Relaxed structures: PbSnSe2

One point defect at a time was put into a sheet of PbSnSe2: Pb-on-Se antisite (next to 3 Pb); Se-on-Pb antisite; Pb-on-Sn antisite. The perfect cell has 36 atoms. Its lattice was held, and the atoms relaxed.

A sheet of PbSnSe2, relaxed in r2SCAN+rVV10 (our DFT code):
36
Lattice="11.8711 0 0 -5.9355 10.2807 0 0 0 18.3441" pbc="T T F"
Pb 0 0 6.085
Pb 3.957 0 6.085
Pb 7.914 0 6.085
Pb -1.979 3.427 6.085
Pb 1.979 3.427 6.085
Pb 5.936 3.427 6.085
Pb -3.957 6.854 6.085
Pb 0 6.854 6.085
Pb 3.957 6.854 6.085
Se 1.979 1.142 7.665
Se 5.936 1.142 7.665
Se 9.893 1.142 7.665
Se 0 4.569 7.665
Se 3.957 4.569 7.665
Se 7.914 4.569 7.665
Se -1.979 7.996 7.665
Se 1.979 7.996 7.665
Se 5.936 7.996 7.665
Sn 0 2.285 10.778
Sn 3.957 2.285 10.778
Sn 7.914 2.285 10.778
Sn -1.979 5.711 10.778
Sn 1.979 5.711 10.778
Sn 5.936 5.711 10.778
Sn -3.957 9.138 10.778
Sn 0 9.138 10.778
Sn 3.957 9.138 10.778
Se 0 0 12.275
Se 3.957 0 12.275
Se 7.914 0 12.275
Se -1.979 3.427 12.275
Se 1.979 3.427 12.275
Se 5.936 3.427 12.275
Se -3.957 6.854 12.275
Se 0 6.854 12.275
Se 3.957 6.854 12.275

A sheet of PbSnSe2, relaxed in rVV10 (our DFT code):
36
Lattice="12.3321 0 0 -6.1661 10.6799 0 0 0 18.3441" pbc="T T F"
Pb 0 0 6.324
Pb 4.111 0 6.324
Pb 8.221 0 6.324
Pb -2.055 3.56 6.324
Pb 2.055 3.56 6.324
Pb 6.166 3.56 6.324
Pb -4.111 7.12 6.324
Pb 0 7.12 6.324
Pb 4.111 7.12 6.324
Se 2.055 1.187 7.908
Se 6.166 1.187 7.908
Se 10.277 1.187 7.908
Se 0 4.747 7.908
Se 4.111 4.747 7.908
Se 8.221 4.747 7.908
Se -2.055 8.307 7.908
Se 2.055 8.307 7.908
Se 6.166 8.307 7.908
Sn 0 2.373 10.547
Sn 4.111 2.373 10.547
Sn 8.221 2.373 10.547
Sn -2.055 5.933 10.547
Sn 2.055 5.933 10.547
Sn 6.166 5.933 10.547
Sn -4.111 9.493 10.547
Sn 0 9.493 10.547
Sn 4.111 9.493 10.547
Se 0 0 12.024
Se 4.111 0 12.024
Se 8.221 0 12.024
Se -2.055 3.56 12.024
Se 2.055 3.56 12.024
Se 6.166 3.56 12.024
Se -4.111 7.12 12.024
Se 0 7.12 12.024
Se 4.111 7.12 12.024

A sheet of PbSnSe2, relaxed in LDA (CP2K):
36
Lattice="11.9162 0 0 -5.9581 10.3197 0 0 0 18.3441" pbc="T T F"
Pb 0 0 6.524
Pb 3.972 0 6.524
Pb 7.944 0 6.524
Pb -1.986 3.44 6.524
Pb 1.986 3.44 6.524
Pb 5.958 3.44 6.524
Pb -3.972 6.88 6.524
Pb 0 6.88 6.524
Pb 3.972 6.88 6.524
Se 1.986 1.147 8.065
Se 5.958 1.147 8.065
Se 9.93 1.147 8.065
Se 0 4.587 8.065
Se 3.972 4.587 8.065
Se 7.944 4.587 8.065
Se -1.986 8.026 8.065
Se 1.986 8.026 8.065
Se 5.958 8.026 8.065
Sn 0 2.293 10.384
Sn 3.972 2.293 10.384
Sn 7.944 2.293 10.384
Sn -1.986 5.733 10.384
Sn 1.986 5.733 10.384
Sn 5.958 5.733 10.384
Sn -3.972 9.173 10.384
Sn 0 9.173 10.384
Sn 3.972 9.173 10.384
Se 0 0 11.831
Se 3.972 0 11.831
Se 7.944 0 11.831
Se -1.986 3.44 11.831
Se 1.986 3.44 11.831
Se 5.958 3.44 11.831
Se -3.972 6.88 11.831
Se 0 6.88 11.831
Se 3.972 6.88 11.831

A neutral Pb-on-Se antisite (next to 3 Pb) in a sheet of PbSnSe2, 36-atom cell, spin-polarized, relaxed in r2SCAN+rVV10 (our DFT code):
36
Lattice="11.8711 0 0 -5.9355 10.2807 0 0 0 18.3441" pbc="T T F"
Pb 1.979 3.723 6.233
Pb -1.722 10.132 6.233
Pb 5.679 10.132 6.233
Pb 7.914 0.094 6.255
Pb -0.081 6.807 6.255
Pb 4.038 6.807 6.255
Pb -1.921 3.393 6.46
Pb 5.878 3.393 6.46
Pb -3.957 6.921 6.46
Se 1.979 7.996 7.661
Pb 1.979 1.142 7.755
Se 5.95 1.103 8.009
Se 9.878 1.103 8.009
Se 0.027 4.601 8.009
Se 3.93 4.601 8.009
Se 7.914 4.569 7.979
Se -1.937 8.003 8.009
Se 5.894 8.003 8.009
Sn 0.059 2.251 10.409
Sn 3.898 2.251 10.409
Sn -3.957 9.206 10.409
Sn 7.914 2.168 10.51
Sn -1.878 5.77 10.51
Sn 5.835 5.77 10.51
Sn 1.979 5.845 10.683
Sn 0.115 9.072 10.683
Sn 3.842 9.072 10.683
Se 0.007 0.004 11.931
Se 3.95 0.004 11.931
Se -1.918 3.392 11.868
Se 1.979 3.419 11.931
Se 5.875 3.392 11.868
Se -3.957 6.923 11.868
Se 7.914 0.045 12.245
Se -0.039 6.831 12.245
Se 3.996 6.831 12.245

A neutral Pb-on-Se antisite (next to 3 Pb) in a sheet of PbSnSe2, 36-atom cell, spin-polarized, relaxed in rVV10 (our DFT code):
36
Lattice="12.3321 0 0 -6.1661 10.6799 0 0 0 18.3441" pbc="T T F"
Pb 2.055 3.899 6.248
Pb -1.762 10.511 6.248
Pb 5.873 10.511 6.248
Pb 8.221 0.012 6.4
Pb -1.981 3.517 6.425
Pb 6.092 3.517 6.425
Pb -0.01 7.114 6.4
Pb 4.121 7.114 6.4
Pb -4.111 7.206 6.425
Pb 2.055 1.187 7.776
Se 8.221 4.747 7.89
Se 6.17 1.189 8.046
Se 10.273 1.189 8.046
Se -0.004 4.748 8.046
Se 4.115 4.748 8.046
Se -2.056 8.302 8.046
Se 2.055 8.307 7.965
Se 6.167 8.302 8.046
Sn 0.072 2.332 10.481
Sn 4.039 2.332 10.481
Sn 8.221 2.338 10.471
Sn 2.055 5.947 10.527
Sn -2.025 5.951 10.471
Sn 6.136 5.951 10.471
Sn 0.012 9.487 10.527
Sn 4.099 9.487 10.527
Sn -4.111 9.576 10.481
Se -2 3.528 11.892
Se 6.111 3.528 11.892
Se -4.111 7.184 11.892
Se 0.006 0.003 11.991
Se 4.105 0.003 11.991
Se 8.221 0.007 12.008
Se 2.055 3.553 11.991
Se -0.006 7.117 12.008
Se 4.117 7.117 12.008

A neutral Pb-on-Se antisite (next to 3 Pb) in a sheet of PbSnSe2, 36-atom cell, spin-polarized, relaxed in LDA (CP2K):
36
Lattice="11.9162 0 0 -5.9581 10.3197 0 0 0 18.3441" pbc="T T F"
Pb 1.986 3.742 6.434
Pb -1.725 10.169 6.434
Pb 5.697 10.169 6.434
Pb 7.944 0.016 6.565
Pb -1.932 3.409 6.588
Pb 5.904 3.409 6.588
Pb -3.972 6.942 6.588
Pb -0.014 6.872 6.565
Pb 3.986 6.872 6.565
Pb 1.986 1.147 7.865
Se 7.944 4.587 8.047
Se 1.986 8.026 8.085
Se 5.961 1.148 8.156
Se 9.927 1.148 8.156
Se -0.002 4.589 8.156
Se 3.974 4.589 8.156
Se -1.985 8.023 8.156
Se 5.957 8.023 8.156
Sn 0.077 2.249 10.343
Sn 3.895 2.249 10.343
Sn -3.972 9.263 10.343
Sn 7.944 2.273 10.355
Sn -1.969 5.743 10.355
Sn 1.986 5.739 10.394
Sn 5.941 5.743 10.355
Sn 0.005 9.17 10.394
Sn 3.967 9.17 10.394
Se -1.929 3.407 11.746
Se 5.901 3.407 11.746
Se -3.972 6.946 11.746
Se 0.003 0.001 11.833
Se 3.97 0.001 11.833
Se 7.944 0.005 11.841
Se 1.986 3.437 11.833
Se -0.004 6.877 11.841
Se 3.976 6.877 11.841

A neutral Se-on-Pb antisite in a sheet of PbSnSe2, 36-atom cell, relaxed in r2SCAN+rVV10 (our DFT code):
36
Lattice="11.8711 0 0 -5.9355 10.2807 0 0 0 18.3441" pbc="T T F"
Pb 5.936 3.427 5.758
Pb 3.804 0 6.047
Pb 8.067 0 6.047
Pb -1.902 3.294 6.047
Pb 1.902 3.294 6.047
Pb 0 6.854 6.011
Pb -4.034 6.986 6.047
Pb 4.034 6.986 6.047
Se 5.936 1.166 7.375
Se 3.977 4.557 7.375
Se 7.894 4.557 7.375
Se 0 0 7.608
Se 0 4.584 7.616
Se -1.965 7.988 7.616
Se 1.965 7.988 7.616
Se 2.226 1.285 7.943
Se 9.645 1.285 7.943
Se 5.936 7.71 7.943
Sn -2.054 5.668 10.649
Sn 2.054 5.668 10.649
Sn 0 9.226 10.649
Sn 0 2.305 10.708
Sn -3.939 9.128 10.708
Sn 3.939 9.128 10.708
Sn 4.058 2.343 10.867
Sn 7.813 2.343 10.867
Sn 5.936 5.595 10.867
Se 0 6.854 12.009
Se 0 0 12.164
Se -1.966 3.435 12.231
Se 1.966 3.435 12.231
Se -3.944 6.861 12.231
Se 3.944 6.861 12.231
Se -1.978 10.266 12.231
Se 1.978 10.266 12.231
Se 5.936 3.427 12.54

A neutral Se-on-Pb antisite in a sheet of PbSnSe2, 36-atom cell, relaxed in rVV10 (our DFT code):
36
Lattice="12.3321 0 0 -6.1661 10.6799 0 0 0 18.3441" pbc="T T F"
Pb 6.166 3.56 6.213
Pb 4.044 0.017 6.287
Pb 8.288 0.017 6.287
Pb 2.037 3.494 6.287
Pb 10.295 3.494 6.287
Pb 0 7.12 6.303
Pb 4.159 7.169 6.287
Pb 8.173 7.169 6.287
Se 0 0 7.423
Se 6.166 1.177 7.785
Se 4.102 4.751 7.785
Se 8.23 4.751 7.785
Se 0 4.733 7.872
Se -2.067 8.313 7.872
Se 2.067 8.313 7.872
Se 2.255 1.302 8.057
Se 10.077 1.302 8.057
Se 6.166 8.076 8.057
Sn 0 2.353 10.543
Sn 4.077 2.354 10.521
Sn 8.255 2.354 10.521
Sn -2.077 5.921 10.468
Sn 2.077 5.921 10.468
Sn 6.166 5.972 10.521
Sn -4.129 9.504 10.543
Sn 0 9.518 10.468
Sn 4.129 9.504 10.543
Se 6.166 3.56 11.922
Se 0 7.12 11.902
Se -2.054 3.569 11.992
Se 2.054 3.569 11.992
Se -4.102 7.117 11.992
Se 4.102 7.117 11.992
Se -2.048 10.674 11.992
Se 2.048 10.674 11.992
Se 0 0 12.054

A neutral Pb-on-Sn antisite in a sheet of PbSnSe2, 36-atom cell, relaxed in r2SCAN+rVV10 (our DFT code):
36
Lattice="11.8711 0 0 -5.9355 10.2807 0 0 0 18.3441" pbc="T T F"
Pb 3.947 0.006 6.067
Pb 7.924 0.006 6.067
Pb 1.985 3.431 6.097
Pb 5.936 3.439 6.103
Pb 9.886 3.431 6.097
Pb 0 6.842 6.067
Pb 3.967 6.848 6.103
Pb 7.904 6.848 6.103
Pb 5.936 10.273 6.097
Se 5.936 1.129 7.642
Se -1.967 8.003 7.642
Se 1.967 8.003 7.642
Se 1.979 1.142 7.673
Se 9.892 1.142 7.673
Se 0 4.57 7.673
Se 3.953 4.567 7.692
Se 7.918 4.567 7.692
Se 5.936 8 7.692
Pb 0 2.285 10.608
Sn 4.002 2.273 10.78
Sn 7.87 2.273 10.78
Sn 5.936 5.711 10.818
Sn -1.991 5.756 10.78
Sn 1.991 5.756 10.78
Sn -3.925 9.106 10.78
Sn 0 9.138 10.827
Sn 3.925 9.106 10.78
Se 2.018 3.449 12.204
Se 9.854 3.449 12.204
Se 5.936 10.236 12.204
Se 3.948 0.005 12.308
Se 7.923 0.005 12.308
Se 5.936 3.429 12.312
Se 0 6.844 12.308
Se 3.959 6.853 12.312
Se 7.912 6.853 12.312

A neutral Pb-on-Sn antisite in a sheet of PbSnSe2, 36-atom cell, relaxed in rVV10 (our DFT code):
36
Lattice="12.3321 0 0 -6.1661 10.6799 0 0 0 18.3441" pbc="T T F"
Pb 4.111 0 6.326
Pb 8.221 0 6.326
Pb 2.068 3.567 6.292
Pb 6.166 3.56 6.326
Pb 10.264 3.567 6.292
Pb -4.11 7.12 6.326
Pb 0 7.12 6.326
Pb 4.11 7.12 6.326
Pb 6.166 10.665 6.292
Se 2.043 1.194 7.879
Se 6.166 1.186 7.91
Se 10.289 1.194 7.879
Se 0 4.733 7.879
Se 4.106 4.744 7.906
Se 8.226 4.744 7.906
Se -2.055 8.307 7.91
Se 2.055 8.307 7.91
Se 6.166 8.312 7.906
Pb 0 2.373 10.535
Sn 6.166 5.933 10.54
Sn 4.113 2.374 10.556
Sn 8.219 2.374 10.556
Sn -2.057 5.935 10.556
Sn 2.057 5.935 10.556
Sn -4.111 9.491 10.556
Sn 0 9.493 10.569
Sn 4.111 9.491 10.556
Se 4.108 0.002 12.04
Se 8.224 0.002 12.04
Se 6.166 3.561 12.017
Se -4.111 7.12 12.017
Se 0 7.117 12.04
Se 4.111 7.12 12.017
Se 2.124 3.6 12.055
Se 10.208 3.6 12.055
Se 6.166 10.601 12.055

A neutral Pb-on-Sn antisite in a sheet of PbSnSe2, 36-atom cell, relaxed in LDA (CP2K):
36
Lattice="11.9162 0 0 -5.9581 10.3197 0 0 0 18.3441" pbc="T T F"
Pb 2.002 3.449 6.474
Pb 5.958 3.44 6.525
Pb 9.914 3.449 6.474
Pb -3.972 6.88 6.525
Pb 0 6.882 6.525
Pb 3.972 6.88 6.525
Pb -1.984 10.319 6.525
Pb 1.984 10.319 6.525
Pb 5.958 10.301 6.474
Se 1.975 1.153 8.015
Se 9.942 1.153 8.015
Se 0 4.573 8.015
Se 5.958 1.148 8.07
Se 3.967 4.584 8.057
Se 7.949 4.584 8.057
Se -1.988 8.026 8.07
Se 1.988 8.026 8.07
Se 5.958 8.032 8.057
Pb 0 2.293 10.435
Sn 3.96 2.295 10.396
Sn 7.956 2.295 10.396
Sn -1.982 5.722 10.396
Sn 1.982 5.722 10.396
Sn 5.958 5.733 10.363
Sn -3.979 9.183 10.396
Sn 0 9.173 10.399
Sn 3.979 9.183 10.396
Se 3.971 0 11.847
Se 7.945 0 11.847
Se 5.958 3.439 11.812
Se -3.971 6.88 11.812
Se 0 6.879 11.847
Se 3.971 6.88 11.812
Se 2.052 3.478 11.893
Se 9.864 3.478 11.893
Se 5.958 10.243 11.893
